Relaxed structures: Hf2TiNbN4

In Hf2TiNbN4, every Ti atom was replaced by Al or Mo. Each began in the structure of Hf2TiNbN4, and the atoms and the lattice relaxed within its symmetry.

Hf2TiNbN4 (I-4m2), relaxed in PBE (VASP):
{"group": "I-4m2", "cell": {"a": 4.461, "c": 8.899}, "sites": [["Hf", "2b", 0, 0, 0.5], ["Hf", "2c", 0, 0.5, 0.25], ["N", "4e", 0, 0, 0.2478], ["N", "4f", 0, 0.5, 0.0042], ["Nb", "2d", 0, 0.5, 0.75], ["Ti", "2a", 0, 0, 0]]}

Hf2AlNbN4 (I-4m2), relaxed in PBEsol (our DFT code):
{"group": "I-4m2", "cell": {"a": 4.412, "c": 8.716}, "sites": [["Al", "2a", 0, 0, 0], ["Hf", "2b", 0, 0, 0.5], ["Hf", "2c", 0, 0.5, 0.25], ["N", "4e", 0, 0, 0.2273], ["N", "4f", 0, 0.5, 0.0017], ["Nb", "2d", 0, 0.5, 0.75]]}

Hf2MoNbN4 (I-4m2), unstable to distortion according to a learned potential, relaxed in PBEsol (our DFT code):
{"group": "I-4m2", "cell": {"a": 4.433, "c": 8.798}, "sites": [["Hf", "2b", 0, 0, 0.5], ["Hf", "2c", 0, 0.5, 0.25], ["Mo", "2a", 0, 0, 0], ["N", "4e", 0, 0, 0.2505], ["N", "4f", 0, 0.5, 0], ["Nb", "2d", 0, 0.5, 0.75]]}

Hf2MoNbN4 (I-4m2), unstable to distortion according to a learned potential, relaxed in PBE (VASP):
{"group": "I-4m2", "cell": {"a": 4.479, "c": 8.886}, "sites": [["Hf", "2b", 0, 0, 0.5], ["Hf", "2c", 0, 0.5, 0.25], ["Mo", "2a", 0, 0, 0], ["N", "4e", 0, 0, 0.2516], ["N", "4f", 0, 0.5, 0.0022], ["Nb", "2d", 0, 0.5, 0.75]]}
